Relaxed structures: CH2N4

In CH2N4, every N atom was replaced by P or As. Each began in the structure of CH2N4, and the atoms and the lattice relaxed within its symmetry.

CH2N4 (P1), relaxed in r2SCAN+D3(BJ) (VASP):
7
Lattice="3.5181 0.0844 -0.006 -0.7893 4.5886 0.0095 -1.4344 -1.7746 4.3136" pbc="T T T"
N 0.884 1.956 0.296
N -0.004 0.294 1.262
N 0.541 1.506 1.46
H -0.376 -0.24 2.095
N -0.872 -0.721 3.648
H 0.914 2.03 3.818
C 2.094 -1.665 4.264

CH2N4 (P1), relaxed in HSE06+D3 (VASP):
7
Lattice="3.6747 0.0452 0.0062 -0.8758 4.6014 0.0156 -1.464 -1.7518 4.3176" pbc="T T T"
N 0.916 1.93 0.308
N -0.007 0.301 1.261
N 0.562 1.488 1.461
H -0.386 -0.227 2.086
N -0.883 -0.704 3.666
H 0.93 2.046 3.839
C 2.215 -1.673 4.284

CH2P4 (P1), relaxed in r2SCAN+D3(BJ) (VASP):
7
Lattice="4.0877 -0.0573 -0.4301 -1.1777 5.9686 -0.3791 -2.1964 -2.684 5.9601" pbc="T T T"
P 0.99 2.756 0.376
P 0.211 -0.005 1.431
H -1.277 4.83 1.809
P 1.277 1.61 2.115
P 1.703 -1.12 4.576
H -0.349 2.575 4.629
C 1.424 -2.587 5.428

CH2As4 (P1), relaxed in rev-vdW-DF2 (VASP):
7
Lattice="3.4898 1.4453 -0.0621 0.9816 6.873 -1.2313 -2.1847 -4.4063 6.617" pbc="T T T"
As 0.729 3.281 -0.079
As 0.114 0.251 1.651
As 1.147 2.413 2.17
H 0.68 -0.852 2.577
H 2.25 2.839 4.874
C -0.876 2.395 5.217
As 0.901 -1.619 5.364

CH2As4 (P1), relaxed in HSE06+D3 (VASP):
7
Lattice="3.3942 1.411 -0.1112 0.8162 7.0955 -0.9624 -2.251 -4.2222 6.632" pbc="T T T"
As 0.646 3.35 0.187
As 0.129 0.229 1.628
As 1.18 2.289 2.284
H 0.674 -0.925 2.436
H 1.836 3.393 5.006
As 0.613 -1.255 5.51
C -1.196 2.943 5.481
